Relaxed structures: GeS

Sheets with different numbers of (100) layers were taken from layered GeS, stacked as in the bulk. Each sheet stands free in vacuum, and its atoms and in-plane lattice relaxed.

A sheet of GeS (Pnma), 1 layer, relaxed in rev-vdW-DF2 (VASP):
4
Lattice="3.6704 0 0 0 4.3333 0 0 0 15.6827" pbc="T T F"
Ge 0.918 1.628 6.544
S 2.753 4.321 6.781
S 0.918 2.155 8.902
Ge 2.753 3.795 9.139

A sheet of GeS (Pnma), 1 layer, relaxed in LDA (GPAW) (doubtful: it relaxed to a cell whose proportions differ from the given one's by over 8%):
4
Lattice="3.7172 0 0 0 3.9373 0 0 0 15.6827" pbc="T T F"
Ge 0.929 1.567 6.646
S 2.788 3.839 6.687
S 0.929 1.871 8.995
Ge 2.788 3.535 9.037

A sheet of GeS (Pnma), 2 layers, relaxed in LDA (GPAW):
8
Lattice="3.6677 0 0 0 4.0291 0 0 0 20.9828" pbc="T T F"
Ge 0.917 1.615 6.682
S 2.751 4.013 6.87
S 0.917 1.993 9.032
Ge 2.751 3.607 9.245
Ge 0.917 0.422 11.738
S 2.751 2.036 11.951
S 0.917 0.016 14.113
Ge 2.751 2.414 14.3

A sheet of GeS (Pnma), 3 layers, relaxed in LDA (GPAW):
12
Lattice="3.6576 0 0 0 4.0465 0 0 0 26.2829" pbc="T T F"
Ge 0.914 1.592 6.789
S 2.743 4.01 6.982
S 0.914 1.979 9.141
Ge 2.743 3.595 9.361
Ge 0.914 0.444 11.804
S 2.743 2.03 12.091
S 0.914 0.007 14.192
Ge 2.743 2.467 14.479
Ge 0.914 1.571 16.922
S 2.743 4.003 17.142
S 0.914 1.986 19.301
Ge 2.743 3.615 19.494
